Relaxed structures: ZnAl2O4

In ZnAl2O4, one Al atom in 8 was replaced by V, Ru or Pd. All runs used one cell of 28 atoms, in which the atoms and the lattice relaxed.

V substituting for Al in ZnAl2O4 (Fd-3m), 1 in 8, spin-polarized, relaxed in HSE06:
{"group": "P2/m", "cell": {"a": 5.756, "b": 5.725, "c": 8.139, "beta": 90.53}, "sites": [["Al", "1a", 0, 0, 0], ["Al", "1f", 0, 0.5, 0.5], ["Al", "1h", 0.5, 0.5, 0.5], ["Al", "4o", 0.2458, 0.2502, 0.253], ["O", "2m", 0.0238, 0, 0.2353], ["O", "2m", 0.462, 0, 0.2475], ["O", "2n", 0.0264, 0.5, 0.2668], ["O", "2n", 0.4692, 0.5, 0.265], ["O", "4o", 0.2409, 0.2279, 0.0179], ["O", "4o", 0.2489, 0.28, 0.4866], ["V", "1d", 0.5, 0, 0], ["Zn", "2m", 0.2508, 0, 0.6232], ["Zn", "2n", 0.2514, 0.5, 0.8721]]}

V substituting for Al in ZnAl2O4 (Fd-3m), 1 in 8, spin-polarized, relaxed in PBEsol:
{"group": "P2/m", "cell": {"a": 5.752, "b": 5.727, "c": 8.151, "beta": 90.47}, "sites": [["Al", "1a", 0, 0, 0], ["Al", "1f", 0, 0.5, 0.5], ["Al", "1h", 0.5, 0.5, 0.5], ["Al", "4o", 0.2466, 0.25, 0.2528], ["O", "2m", 0.0234, 0, 0.2351], ["O", "2m", 0.4633, 0, 0.2477], ["O", "2n", 0.0258, 0.5, 0.2662], ["O", "2n", 0.4703, 0.5, 0.2647], ["O", "4o", 0.2421, 0.2287, 0.0175], ["O", "4o", 0.2489, 0.279, 0.4869], ["V", "1d", 0.5, 0, 0], ["Zn", "2m", 0.2506, 0, 0.6237], ["Zn", "2n", 0.2517, 0.5, 0.872]]}

V substituting for Al in ZnAl2O4 (Fd-3m), 1 in 8, spin-polarized, relaxed in r2SCAN:
{"group": "P2/m", "cell": {"a": 5.749, "b": 5.719, "c": 8.151, "beta": 90.58}, "sites": [["Al", "1a", 0, 0, 0], ["Al", "1f", 0, 0.5, 0.5], ["Al", "1h", 0.5, 0.5, 0.5], ["Al", "4o", 0.2458, 0.25, 0.2534], ["O", "2m", 0.0226, 0, 0.2347], ["O", "2m", 0.4613, 0, 0.2492], ["O", "2n", 0.0258, 0.5, 0.2667], ["O", "2n", 0.4696, 0.5, 0.2653], ["O", "4o", 0.2413, 0.229, 0.0185], ["O", "4o", 0.2486, 0.2796, 0.4868], ["V", "1d", 0.5, 0, 0], ["Zn", "2m", 0.2511, 0, 0.6235], ["Zn", "2n", 0.252, 0.5, 0.8717]]}

Ru substituting for Al in ZnAl2O4 (Fd-3m), 1 in 8, spin-polarized, relaxed in HSE06:
{"group": "P2/m", "cell": {"a": 5.773, "b": 5.724, "c": 8.163, "beta": 90.88}, "sites": [["Al", "1a", 0, 0, 0], ["Al", "1f", 0, 0.5, 0.5], ["Al", "1h", 0.5, 0.5, 0.5], ["Al", "4o", 0.2434, 0.2504, 0.2544], ["O", "2m", 0.0207, 0, 0.235], ["O", "2m", 0.4567, 0, 0.2517], ["O", "2n", 0.0245, 0.5, 0.2677], ["O", "2n", 0.4679, 0.5, 0.2657], ["O", "4o", 0.2367, 0.2311, 0.0206], ["O", "4o", 0.2485, 0.2802, 0.4871], ["Ru", "1d", 0.5, 0, 0], ["Zn", "2m", 0.2517, 0, 0.6239], ["Zn", "2n", 0.2542, 0.5, 0.8708]]}

Ru substituting for Al in ZnAl2O4 (Fd-3m), 1 in 8, spin-polarized, relaxed in PBEsol:
{"group": "P2/m", "cell": {"a": 5.769, "b": 5.73, "c": 8.171, "beta": 90.8}, "sites": [["Al", "1a", 0, 0, 0], ["Al", "1f", 0, 0.5, 0.5], ["Al", "1h", 0.5, 0.5, 0.5], ["Al", "4o", 0.2438, 0.2506, 0.2539], ["O", "2m", 0.021, 0, 0.2353], ["O", "2m", 0.4589, 0, 0.251], ["O", "2n", 0.0236, 0.5, 0.2673], ["O", "2n", 0.4689, 0.5, 0.2653], ["O", "4o", 0.2365, 0.2325, 0.0202], ["O", "4o", 0.2487, 0.2791, 0.4873], ["Ru", "1d", 0.5, 0, 0], ["Zn", "2m", 0.2508, 0, 0.6243], ["Zn", "2n", 0.2549, 0.5, 0.871]]}

Ru substituting for Al in ZnAl2O4 (Fd-3m), 1 in 8, spin-polarized, relaxed in r2SCAN:
{"group": "P2/m", "cell": {"a": 5.774, "b": 5.721, "c": 8.168, "beta": 90.97}, "sites": [["Al", "1a", 0, 0, 0], ["Al", "1f", 0, 0.5, 0.5], ["Al", "1h", 0.5, 0.5, 0.5], ["Al", "4o", 0.2428, 0.2505, 0.2548], ["O", "2m", 0.0198, 0, 0.2349], ["O", "2m", 0.4558, 0, 0.2533], ["O", "2n", 0.0237, 0.5, 0.2677], ["O", "2n", 0.4678, 0.5, 0.2658], ["O", "4o", 0.2356, 0.2325, 0.0211], ["O", "4o", 0.2483, 0.2799, 0.4873], ["Ru", "1d", 0.5, 0, 0], ["Zn", "2m", 0.2518, 0, 0.6243], ["Zn", "2n", 0.2553, 0.5, 0.8705]]}

Pd substituting for Al in ZnAl2O4 (Fd-3m), 1 in 8, spin-polarized, relaxed in HSE06:
{"group": "P2/m", "cell": {"a": 5.756, "b": 5.718, "c": 8.23, "beta": 91.13}, "sites": [["Al", "1a", 0, 0, 0], ["Al", "1f", 0, 0.5, 0.5], ["Al", "1h", 0.5, 0.5, 0.5], ["Al", "4o", 0.2428, 0.2496, 0.2565], ["O", "2m", 0.0177, 0, 0.2337], ["O", "2m", 0.4522, 0, 0.2638], ["O", "2n", 0.0236, 0.5, 0.2665], ["O", "2n", 0.4678, 0.5, 0.2668], ["O", "4o", 0.2378, 0.2304, 0.022], ["O", "4o", 0.2464, 0.2816, 0.4871], ["Pd", "1d", 0.5, 0, 0], ["Zn", "2m", 0.2509, 0, 0.6217], ["Zn", "2n", 0.2568, 0.5, 0.8709]]}

Pd substituting for Al in ZnAl2O4 (Fd-3m), 1 in 8, spin-polarized, relaxed in PBEsol:
{"group": "P2/m", "cell": {"a": 5.761, "b": 5.726, "c": 8.234, "beta": 91.1}, "sites": [["Al", "1a", 0, 0, 0], ["Al", "1f", 0, 0.5, 0.5], ["Al", "1h", 0.5, 0.5, 0.5], ["Al", "4o", 0.243, 0.2496, 0.2562], ["O", "2m", 0.0175, 0, 0.234], ["O", "2m", 0.4533, 0, 0.265], ["O", "2n", 0.0227, 0.5, 0.2659], ["O", "2n", 0.4686, 0.5, 0.2664], ["O", "4o", 0.2369, 0.2322, 0.0217], ["O", "4o", 0.2465, 0.2808, 0.4876], ["Pd", "1d", 0.5, 0, 0], ["Zn", "2m", 0.2501, 0, 0.622], ["Zn", "2n", 0.2577, 0.5, 0.8709]]}

Pd substituting for Al in ZnAl2O4 (Fd-3m), 1 in 8, spin-polarized, relaxed in r2SCAN:
{"group": "P2/m", "cell": {"a": 5.759, "b": 5.717, "c": 8.23, "beta": 91.23}, "sites": [["Al", "1a", 0, 0, 0], ["Al", "1f", 0, 0.5, 0.5], ["Al", "1h", 0.5, 0.5, 0.5], ["Al", "4o", 0.2422, 0.2497, 0.2567], ["O", "2m", 0.0171, 0, 0.2338], ["O", "2m", 0.4516, 0, 0.2653], ["O", "2n", 0.0227, 0.5, 0.2665], ["O", "2n", 0.4677, 0.5, 0.2668], ["O", "4o", 0.2359, 0.2323, 0.0224], ["O", "4o", 0.2463, 0.2813, 0.4874], ["Pd", "1d", 0.5, 0, 0], ["Zn", "2m", 0.2507, 0, 0.6221], ["Zn", "2n", 0.258, 0.5, 0.8707]]}
